Computed properties of Y8AsPS4 (Amm2)

This crystal was derived from Sc4AsS2 (Cmcm) by replacing 50% of the As by P in an ordered pattern, then replacing Sc by Y.

Method
VASP relaxed the cell in r2SCAN, with PBE PAW potentials (P, S, As, Y_sv), a 500 eV cutoff, Gaussian smearing of 0.1 eV. A copy was also relaxed with PBEsol (VASP) and the machine-learned potential MACE-MPA-0.

Computing times, on virtual CPUs of a shared Intel Xeon server
Method | k-points | One run
r2SCAN (VASP) | 9×9×3 | 3.7 min on 12 CPUs
PBEsol (VASP) | 9×9×3 | 3.2 min on 6 CPUs
MACE-MPA-0 | n/a | under 1 s on 1 CPU
One run is the wall time to compute the 14-atom cell from scratch, at fixed geometry with those k-points, plus any analysis of its bands, orbitals and charges, which differs between methods.

A machine-learned potential finds that this structure, once disturbed, distorts and gains at least 13 meV per atom. The formation energy's elemental references include orthorhombic P and the S8 molecule. The density of states is a broadened average over interpolated bands, and can be 20% or more from the value at the Fermi level itself.

Properties
Method | Formation energy (eV/atom) | Volume per atom (Å³) | Density of states within 0.4 eV of E_F (states/eV per atom)
r2SCAN | −1.793 | 23.23 | 0.53
PBEsol | −1.674 | 22.35 | 0.57
MACE-MPA-0 | −1.578 | 23.43 | n/a

It has no band gap in r2SCAN, and the states at the Fermi level are mainly Y d.

Stability
At 0 K, MACE-MPA-0 finds it unstable, with imaginary vibration at the zone centre (down to 69i cm⁻¹).

Structure
data_Y8AsPS4
_symmetry_space_group_name_H-M 'Amm2'
_symmetry_Int_Tables_number 38
_cell_length_a 13.148
_cell_length_b 3.89
_cell_length_c 12.717
_cell_angle_alpha 90
_cell_angle_beta 90
_cell_angle_gamma 90
loop_
_atom_site_label
_atom_site_fract_x
_atom_site_fract_y
_atom_site_fract_z
S1 0.314 0 0.3627
S2 0.1889 0 0.6362
Y1 0.2547 0 0.0008
Y2 0.5 0 0.4487
Y3 0 0 0.558
Y4 0.13 0 0.2746
Y5 0.374 0 0.7228
P1 0.5 0 0.1064
As1 0 0 0.8926